Relaxed structures: Mg6S2Se3Te

In Mg6S2Se3Te, one S atom in 6 (site 1 of 2) was replaced by P, Cl or Sb. All runs used one cell of 36 atoms, in which the atoms and the lattice relaxed.

P substituting for S (site 1 of 2) in Mg6S2Se3Te (P3m1), 1 in 6, spin-polarized, relaxed in PBEsol (VASP):
{"group": "P31m", "cell": {"a": 7.261, "c": 20.503}, "sites": [["Mg", "1a", 0, 0, 0.1466], ["Mg", "1a", 0, 0, 0.8554], ["Mg", "2b", "1/3", "2/3", 0.1536], ["Mg", "2b", "1/3", "2/3", 0.8532], ["Mg", "3c", 0, 0.3302, 0.3183], ["Mg", "3c", 0, 0.3332, 0.6857], ["Mg", "3c", 0, 0.662, 0.0036], ["Mg", "3c", 0, 0.6662, 0.4849], ["P", "1a", 0, 0, 0.9769], ["S", "2b", "1/3", "2/3", 0.9708], ["S", "3c", 0, 0.6625, 0.1238], ["Se", "1a", 0, 0, 0.2757], ["Se", "2b", "1/3", "2/3", 0.2802], ["Se", "3c", 0, 0.3326, 0.4455], ["Se", "3c", 0, 0.3331, 0.8089], ["Te", "3c", 0, 0.6666, 0.6227]]}

Cl substituting for S (site 1 of 2) in Mg6S2Se3Te (P3m1), 1 in 6, spin-polarized, relaxed in PBEsol (VASP):
{"group": "P31m", "cell": {"a": 7.314, "c": 20.537}, "sites": [["Cl", "1a", 0, 0, 0.9691], ["Mg", "1a", 0, 0, 0.1559], ["Mg", "1a", 0, 0, 0.8436], ["Mg", "2b", "1/3", "2/3", 0.156], ["Mg", "2b", "1/3", "2/3", 0.8482], ["Mg", "3c", 0, 0.3334, 0.3221], ["Mg", "3c", 0, 0.3347, 0.681], ["Mg", "3c", 0, 0.6439, 0.0054], ["Mg", "3c", 0, 0.6668, 0.4879], ["S", "2b", "1/3", "2/3", 0.9683], ["S", "3c", 0, 0.6671, 0.123], ["Se", "1a", 0, 0, 0.2808], ["Se", "2b", "1/3", "2/3", 0.281], ["Se", "3c", 0, 0.3335, 0.4474], ["Se", "3c", 0, 0.3341, 0.8072], ["Te", "3c", 0, 0.6677, 0.6239]]}

Sb substituting for S (site 1 of 2) in Mg6S2Se3Te (P3m1), 1 in 6, spin-polarized, relaxed in PBEsol (VASP):
{"group": "P31m", "cell": {"a": 7.297, "c": 20.687}, "sites": [["Mg", "1a", 0, 0, 0.1428], ["Mg", "1a", 0, 0, 0.8423], ["Mg", "2b", "1/3", "2/3", 0.1617], ["Mg", "2b", "1/3", "2/3", 0.8492], ["Mg", "3c", 0, 0.3254, 0.3205], ["Mg", "3c", 0, 0.3372, 0.6812], ["Mg", "3c", 0, 0.6293, 0.0104], ["Mg", "3c", 0, 0.6654, 0.4851], ["S", "2b", "1/3", "2/3", 0.968], ["S", "3c", 0, 0.6541, 0.1279], ["Sb", "1a", 0, 0, 0.9747], ["Se", "1a", 0, 0, 0.2731], ["Se", "2b", "1/3", "2/3", 0.2856], ["Se", "3c", 0, 0.3314, 0.446], ["Se", "3c", 0, 0.3388, 0.804], ["Te", "3c", 0, 0.6695, 0.621]]}
